Relaxed structures: NiAu2InSn

Hydrostatic pressure was applied to NiAu2InSn. The atoms and the lattice relaxed at each pressure.

NiAu2InSn (P3m1), unstable to distortion according to a learned potential, relaxed in LAK (VASP):
{"group": "P3m1", "cell": {"a": 4.569, "c": 5.922}, "sites": [["Au", "1a", 0, 0, 0.8084], ["Au", "1c", "2/3", "1/3", 0.1919], ["In", "1c", "2/3", "1/3", 0.6896], ["Ni", "1b", "1/3", "2/3", 0.0087], ["Sn", "1a", 0, 0, 0.3014]]}

NiAu2InSn (P3m1), at 1.5 GPa, relaxed in PBE (VASP):
{"group": "P3m1", "cell": {"a": 4.471, "c": 5.847}, "sites": [["Au", "1a", 0, 0, 0.8299], ["Au", "1c", "2/3", "1/3", 0.1726], ["In", "1c", "2/3", "1/3", 0.676], ["Ni", "1b", "1/3", "2/3", 0.9975], ["Sn", "1a", 0, 0, 0.324]]}

NiAu2InSn (P3m1), at 3 GPa, relaxed in PBE (VASP):
{"group": "P3m1", "cell": {"a": 4.447, "c": 5.81}, "sites": [["Au", "1a", 0, 0, 0.8307], ["Au", "1c", "2/3", "1/3", 0.1716], ["In", "1c", "2/3", "1/3", 0.6741], ["Ni", "1b", "1/3", "2/3", 0.9974], ["Sn", "1a", 0, 0, 0.3262]]}

NiAu2InSn (P3m1), at 4.5 GPa, relaxed in PBE (VASP):
{"group": "P3m1", "cell": {"a": 4.426, "c": 5.777}, "sites": [["Au", "1a", 0, 0, 0.8315], ["Au", "1c", "2/3", "1/3", 0.1708], ["In", "1c", "2/3", "1/3", 0.6724], ["Ni", "1b", "1/3", "2/3", 0.9973], ["Sn", "1a", 0, 0, 0.328]]}

NiAu2InSn (P3m1), at 4.5 GPa, relaxed in LAK (VASP):
{"group": "P3m1", "cell": {"a": 4.486, "c": 5.789}, "sites": [["Au", "1a", 0, 0, 0.8147], ["Au", "1c", "2/3", "1/3", 0.1847], ["In", "1c", "2/3", "1/3", 0.68], ["Ni", "1b", "1/3", "2/3", 0.0077], ["Sn", "1a", 0, 0, 0.3129]]}
